Relaxed structures: InN

In InN, a fraction x of the In atoms was replaced by Ga. Every composition used one cell of 12 atoms with 6 of these sites, and the atoms and the lattice relaxed.

In5GaN6 (P31m), relaxed in PBEsol (VASP):
{"group": "P31m", "cell": {"a": 6.025, "c": 5.623}, "sites": [["Ga", "1a", 0, 0, 0.4985], ["In", "2b", "1/3", "2/3", 0.5], ["In", "3c", 0, 0.6744, 0.9991], ["N", "1a", 0, 0, 0.1516], ["N", "2b", "1/3", "2/3", 0.1163], ["N", "3c", 0, 0.691, 0.6133]]}

InGaN2 (Cm), relaxed in PBEsol (VASP):
{"group": "Cm", "cell": {"a": 5.822, "b": 10.074, "c": 5.429, "beta": 90.0}, "sites": [["Ga", "2a", 0.3261, 0, 0], ["Ga", "4b", 0.1697, 0.1631, 0.4981], ["In", "2a", 0.1586, 0.5, 0.5013], ["In", "4b", 0.338, 0.3295, 0.9998], ["N", "2a", 0.1432, 0.5, 0.1035], ["N", "2a", 0.306, 0, 0.6373], ["N", "4b", 0.179, 0.1542, 0.1399], ["N", "4b", 0.3464, 0.3204, 0.6011]]}

InGa5N6 (P31m), relaxed in PBEsol (VASP):
{"group": "P31m", "cell": {"a": 5.614, "c": 5.264}, "sites": [["Ga", "2b", "1/3", "2/3", 0.499], ["Ga", "3c", 0, 0.3407, 0.9977], ["In", "1a", 0, 0, 0.5009], ["N", "1a", 0, 0, 0.0899], ["N", "2b", "1/3", "2/3", 0.1262], ["N", "3c", 0, 0.3599, 0.6286]]}
